Relaxed structures: CdTe

In CdTe, one Cd atom in 16 was replaced by Zn, Hg or Bi. All runs used one cell of 32 atoms, in which the atoms and the lattice relaxed.

Zn substituting for Cd in CdTe (F-43m), 1 in 16, relaxed in LDA (VASP):
{"group": "I-43m", "cell": {"a": 12.792}, "sites": [["Cd", "6b", 0, 0, 0.5], ["Cd", "24g", 0.0002, 0.2477, 0.7523], ["Te", "8c", 0.1184, 0.1184, 0.8816], ["Te", "24g", 0.1244, 0.3739, 0.6261], ["Zn", "2a", 0, 0, 0]]}

Hg substituting for Cd in CdTe (F-43m), 1 in 16, relaxed in LDA (VASP):
{"group": "I-43m", "cell": {"a": 12.849}, "sites": [["Cd", "6b", 0, 0, 0.5], ["Cd", "24g", 0.0001, 0.2501, 0.2501], ["Hg", "2a", 0, 0, 0], ["Te", "8c", 0.1255, 0.1255, 0.8745], ["Te", "24g", 0.125, 0.125, 0.375]]}

Bi substituting for Cd in CdTe (F-43m), 1 in 16, relaxed in LDA (VASP):
{"group": "I-43m", "cell": {"a": 12.952}, "sites": [["Bi", "2a", 0, 0, 0], ["Cd", "6b", 0, 0, 0.5], ["Cd", "24g", 0.0022, 0.2535, 0.2535], ["Te", "8c", 0.1348, 0.1348, 0.8652], ["Te", "24g", 0.124, 0.124, 0.3748]]}
